Relaxed structures: InAu3Sn

In InAu3Sn, a fraction x of the Sn atoms was replaced by Sb. Every composition used one cell of 10 atoms with 2 of these sites, and the atoms and the lattice relaxed.

InAu3Sn (Pmmn), relaxed in PBEsol (VASP):
{"group": "Pmmn", "origin": 2, "cell": {"a": 3.827, "b": 5.66, "c": 9.519}, "sites": [["Au", "2a", 0.25, 0.25, 0.8767], ["Au", "4e", 0.25, 0.004, 0.2941], ["In", "2a", 0.25, 0.25, 0.5459], ["Sn", "2b", 0.25, 0.75, 0.907]]}

In2Au6SnSb (Pmm2), relaxed in PBEsol (VASP):
{"group": "Pmm2", "cell": {"a": 3.829, "b": 5.628, "c": 9.615}, "sites": [["Au", "1a", 0, 0, 0.1219], ["Au", "1d", 0.5, 0.5, 0.8773], ["Au", "2g", 0, 0.2474, 0.7054], ["Au", "2h", 0.5, 0.2523, 0.2959], ["In", "1a", 0, 0, 0.4556], ["In", "1d", 0.5, 0.5, 0.5458], ["Sb", "1b", 0, 0.5, 0.0923], ["Sn", "1c", 0.5, 0, 0.9046]]}

InAu3Sb (Pmmn), relaxed in PBEsol (VASP):
{"group": "Pmmn", "origin": 2, "cell": {"a": 3.787, "b": 5.639, "c": 9.707}, "sites": [["Au", "2a", 0.25, 0.25, 0.879], ["Au", "4e", 0.25, 0.002, 0.2955], ["In", "2a", 0.25, 0.25, 0.5433], ["Sb", "2b", 0.25, 0.75, 0.9051]]}
